Relaxed structures: AgRh3Pt5

In AgRh3Pt5, a fraction x of the Pt atoms was replaced by Ni. Every composition used one cell of 9 atoms with 5 of these sites, and the atoms and the lattice relaxed.

AgRh3Pt5 (Fmm2), relaxed in HSE06:
{"group": "Fmm2", "cell": {"a": 3.917, "b": 11.697, "c": 11.632}, "sites": [["Ag", "4a", 0, 0, 0.3337], ["Pt", "4a", 0, 0, 0.0018], ["Pt", "8c", 0, 0.1649, 0.1644], ["Pt", "8c", 0, 0.1671, 0.8354], ["Rh", "4a", 0, 0, 0.6626], ["Rh", "8c", 0, 0.1683, 0.5012]]}

AgRh3NiPt4 (Fmm2), spin-polarized, relaxed in PBEsol:
{"group": "Fmm2", "cell": {"a": 3.847, "b": 11.574, "c": 11.515}, "sites": [["Ag", "4a", 0, 0, 0.3382], ["Ni", "4a", 0, 0, 0.0045], ["Pt", "8c", 0, 0.163, 0.1625], ["Pt", "8c", 0, 0.1665, 0.836], ["Rh", "4a", 0, 0, 0.656], ["Rh", "8c", 0, 0.1676, 0.5021]]}

AgRh3NiPt4 (Fmm2), spin-polarized, relaxed in HSE06 (doubtful):
{"group": "Fmm2", "cell": {"a": 3.875, "b": 11.75, "c": 11.66}, "sites": [["Ag", "4a", 0, 0, 0.3384], ["Ni", "4a", 0, 0, 0.0046], ["Pt", "8c", 0, 0.1634, 0.1632], ["Pt", "8c", 0, 0.1676, 0.835], ["Rh", "4a", 0, 0, 0.6546], ["Rh", "8c", 0, 0.1726, 0.5031]]}

AgRh3Ni3Pt2 (Cm), spin-polarized, relaxed in PBEsol:
{"group": "Cm", "cell": {"a": 11.38, "b": 3.69, "c": 8.039, "beta": 134.86}, "sites": [["Ag", "2a", 0.3336, 0, 0.9932], ["Ni", "2a", 0.0074, 0, 0.0033], ["Ni", "2a", 0.1625, 0.5, 0.6568], ["Ni", "2a", 0.3296, 0, 0.3321], ["Pt", "2a", 0.0022, 0, 0.3416], ["Pt", "2a", 0.4996, 0.5, 0.6675], ["Rh", "2a", 0.1614, 0.5, 0.0081], ["Rh", "2a", 0.171, 0.5, 0.3355], ["Rh", "2a", 0.3327, 0, 0.6618]]}

AgRh3Ni3Pt2 (Cm), spin-polarized, relaxed in HSE06:
{"group": "Cm", "cell": {"a": 11.583, "b": 3.755, "c": 8.182, "beta": 134.77}, "sites": [["Ag", "2a", 0.3335, 0, 0.9932], ["Ni", "2a", 0.006, 0, 0.0003], ["Ni", "2a", 0.1607, 0.5, 0.6559], ["Ni", "2a", 0.3338, 0, 0.3363], ["Pt", "2a", 0.0001, 0, 0.6682], ["Pt", "2a", 0.4997, 0.5, 0.3363], ["Rh", "2a", 0.1648, 0.5, 0.0137], ["Rh", "2a", 0.1732, 0.5, 0.3401], ["Rh", "2a", 0.3283, 0, 0.656]]}

AgRh3Ni4Pt (Cm), spin-polarized, relaxed in PBEsol:
{"group": "Cm", "cell": {"a": 11.22, "b": 3.653, "c": 7.919, "beta": 134.75}, "sites": [["Ag", "2a", 0.3386, 0, 0.0061], ["Ni", "2a", 0.0055, 0, 0.3444], ["Ni", "2a", 0.0066, 0, 0.0032], ["Ni", "2a", 0.1585, 0.5, 0.6497], ["Ni", "2a", 0.331, 0, 0.3325], ["Pt", "2a", 0, 0, 0.6591], ["Rh", "2a", 0.1623, 0.5, 0.0081], ["Rh", "2a", 0.1685, 0.5, 0.3362], ["Rh", "2a", 0.329, 0, 0.6609]]}

AgRh3Ni5 (Fmm2), spin-polarized, relaxed in PBEsol:
{"group": "Fmm2", "cell": {"a": 3.613, "b": 11.087, "c": 11.053}, "sites": [["Ag", "4a", 0, 0, 0.3345], ["Ni", "4a", 0, 0, 0.0058], ["Ni", "8c", 0, 0.1696, 0.1675], ["Ni", "8c", 0, 0.1749, 0.8295], ["Rh", "4a", 0, 0, 0.6599], ["Rh", "8c", 0, 0.1697, 0.503]]}

AgRh3Ni5 (Fmm2), spin-polarized, relaxed in HSE06:
{"group": "Fmm2", "cell": {"a": 3.714, "b": 11.377, "c": 11.26}, "sites": [["Ag", "4a", 0, 0, 0.3349], ["Ni", "4a", 0, 0, 0.0046], ["Ni", "8c", 0, 0.1662, 0.1659], ["Ni", "8c", 0, 0.1715, 0.8323], ["Rh", "4a", 0, 0, 0.6607], ["Rh", "8c", 0, 0.1709, 0.5017]]}
